Relaxed structures: Cs3AlF6

One point defect at a time was put into Cs3AlF6: Al vacancy; Cs vacancy (6-fold site). The perfect cell has 40 atoms. Its lattice was held, and the atoms relaxed.

Cs3AlF6 (Fm-3m), relaxed in r2SCAN:
{"group": "Fm-3m", "cell": {"a": 9.265}, "sites": [["Al", "4a", 0, 0, 0], ["Cs", "4b", 0, 0, 0.5], ["Cs", "8c", 0.25, 0.25, 0.25], ["F", "24e", 0, 0, 0.1964]]}

Cs3AlF6 (Fm-3m), relaxed in r2SCAN+D4:
{"group": "Fm-3m", "cell": {"a": 9.241}, "sites": [["Al", "4a", 0, 0, 0], ["Cs", "4b", 0, 0, 0.5], ["Cs", "8c", 0.25, 0.25, 0.25], ["F", "24e", 0, 0, 0.1967]]}

A neutral Al vacancy in Cs3AlF6 (Fm-3m), 40-atom cell, spin-polarized, relaxed in r2SCAN:
{"group": "Pm-3m", "cell": {"a": 9.265}, "sites": [["Al", "3c", 0, 0.5, 0.5], ["Cs", "1b", 0.5, 0.5, 0.5], ["Cs", "3d", 0, 0, 0.5], ["Cs", "8g", 0.2496, 0.2496, 0.2496], ["F", "6e", 0, 0, 0.2396], ["F", "6f", 0.1961, 0.5, 0.5], ["F", "12h", 0, 0.3033, 0.5]]}

A neutral Al vacancy in Cs3AlF6 (Fm-3m), 40-atom cell, spin-polarized, relaxed in PBEsol:
{"group": "Pm-3m", "cell": {"a": 9.219}, "sites": [["Al", "3c", 0, 0.5, 0.5], ["Cs", "1b", 0.5, 0.5, 0.5], ["Cs", "3d", 0, 0, 0.5], ["Cs", "8g", 0.2491, 0.2491, 0.2491], ["F", "6e", 0, 0, 0.2442], ["F", "6f", 0.1977, 0.5, 0.5], ["F", "12h", 0, 0.3015, 0.5]]}

A neutral Al vacancy in Cs3AlF6 (Fm-3m), 40-atom cell, spin-polarized, relaxed in r2SCAN+D4:
{"group": "Pm-3m", "cell": {"a": 9.241}, "sites": [["Al", "3c", 0, 0.5, 0.5], ["Cs", "1b", 0.5, 0.5, 0.5], ["Cs", "3d", 0, 0, 0.5], ["Cs", "8g", 0.2495, 0.2495, 0.2495], ["F", "6e", 0, 0, 0.239], ["F", "6f", 0.1964, 0.5, 0.5], ["F", "12h", 0, 0.303, 0.5]]}

A neutral Cs vacancy (6-fold site) in Cs3AlF6 (Fm-3m), 40-atom cell, spin-polarized, relaxed in r2SCAN (doubtful: the cells may differ in a second way, such as a distortion that only some of them made, so their differences needn't come from the stated change):
39
Lattice="-6.551 0 6.551 -6.551 0 -6.551 0 -9.2645 0" pbc="T T T"
F -5.702 -9.094 -4.954
F -9.684 -6.437 -3.381
Cs -3.283 -9.262 -3.269
Al -3.283 -4.63 -3.269
F -3.183 -6.439 -3.154
Cs -6.56 -2.43 -3.102
Cs -6.538 -6.754 -3.028
F -11.086 -4.816 -1.968
F -8.522 -4.598 -2.008
F -4.604 -4.622 -2.015
F -2.036 -4.48 -1.958
F -7.708 -9.232 -1.401
F -5.155 -9.252 -1.142
F -11.621 -8.708 -0.881
F -12.541 -1.718 -0.121
Al -6.559 -9.262 0.006
Al -0.008 -9.262 0.006
F -6.544 -7.442 0.038
Cs -9.484 -6.722 0
Cs -3.563 -6.735 0.016
Cs -0.008 -4.63 0.006
Cs -9.554 -2.525 -0.004
Cs -3.634 -2.538 0.012
F -6.573 -1.819 -0.025
F -0.577 -7.542 0.133
F -1.496 -0.552 0.894
F -7.963 -0.008 1.155
F -5.41 -0.028 1.413
F -11.081 -4.781 1.971
F -4.596 -4.662 2.02
F -8.514 -4.639 2.028
F -2.031 -4.445 1.981
Cs -6.58 -2.506 3.04
Cs -6.557 -6.83 3.114
F -9.934 -2.822 3.166
Cs -3.283 -9.262 3.282
Al -3.283 -4.63 3.282
F -3.433 -2.823 3.393
F -7.416 -0.166 4.966

A neutral Cs vacancy (6-fold site) in Cs3AlF6 (Fm-3m), 40-atom cell, spin-polarized, relaxed in PBEsol (doubtful: the cells may differ in a second way, such as a distortion that only some of them made, so their differences needn't come from the stated change):
39
Lattice="-6.5189 0 6.5189 -6.5189 0 -6.5189 0 -9.2191 0" pbc="T T T"
F -5.693 -9.046 -4.898
F -9.579 -6.414 -3.425
F -3.413 -2.796 -3.412
Cs -3.267 -9.217 -3.253
Al -3.267 -4.607 -3.253
F -3.121 -6.418 -3.095
Cs -6.524 -2.433 -3.061
Cs -6.501 -6.711 -2.999
F -11.042 -4.875 -1.958
F -8.473 -4.577 -1.983
F -4.593 -4.601 -1.995
F -2.02 -4.392 -1.94
F -7.611 -9.189 -1.464
F -5.059 -9.209 -1.077
F -11.544 -8.638 -0.86
F -12.45 -1.718 -0.122
Al -6.527 -9.217 0.006
Al -0.008 -9.217 0.006
F -6.512 -7.39 0.035
Cs -9.42 -6.678 -0.006
Cs -3.56 -6.681 0.012
Cs -0.008 -4.607 0.006
Cs -9.493 -2.534 0.001
Cs -3.634 -2.537 0.018
F -6.542 -1.825 -0.022
F -0.603 -7.496 0.135
F -1.509 -0.577 0.872
F -7.994 -0.005 1.089
F -5.442 -0.026 1.476
F -11.033 -4.823 1.952
F -8.46 -4.614 2.008
F -4.58 -4.638 1.995
F -2.011 -4.34 1.97
Cs -6.552 -2.504 3.011
Cs -6.529 -6.782 3.073
Cs -3.267 -9.217 3.266
Al -3.267 -4.607 3.266
F -3.474 -2.801 3.437
F -7.36 -0.169 4.91

A neutral Cs vacancy (6-fold site) in Cs3AlF6 (Fm-3m), 40-atom cell, spin-polarized, relaxed in r2SCAN+D4 (doubtful: the cells may differ in a second way, such as a distortion that only some of them made, so their differences needn't come from the stated change):
39
Lattice="-6.5346 0 6.5346 -6.5346 0 -6.5346 0 -9.2413 0" pbc="T T T"
F -5.683 -9.078 -4.939
F -9.656 -6.423 -3.375
F -3.378 -2.812 -3.378
Cs -3.275 -9.239 -3.261
Al -3.275 -4.619 -3.261
F -3.172 -6.425 -3.144
Cs -6.544 -2.423 -3.096
Cs -6.522 -6.738 -3.024
F -11.06 -4.808 -1.962
F -8.497 -4.586 -2
F -4.596 -4.611 -2.008
F -2.03 -4.465 -1.951
F -7.686 -9.209 -1.404
F -5.136 -9.229 -1.137
F -11.59 -8.682 -0.882
F -12.509 -1.717 -0.13
Al -6.542 -9.239 0.006
Al -0.008 -9.239 0.006
F -6.528 -7.418 0.037
Cs -9.46 -6.705 0.001
Cs -3.553 -6.719 0.016
Cs -0.008 -4.619 0.006
Cs -9.531 -2.518 -0.003
Cs -3.624 -2.532 0.011
F -6.557 -1.819 -0.025
F -0.576 -7.52 0.143
F -1.494 -0.555 0.895
F -7.949 -0.008 1.149
F -5.399 -0.028 1.416
F -11.054 -4.772 1.964
F -4.588 -4.651 2.012
F -8.488 -4.626 2.02
F -2.024 -4.429 1.974
Cs -6.563 -2.499 3.036
Cs -6.541 -6.814 3.109
Cs -3.275 -9.239 3.273
Al -3.275 -4.619 3.273
F -3.429 -2.814 3.387
F -7.402 -0.16 4.952
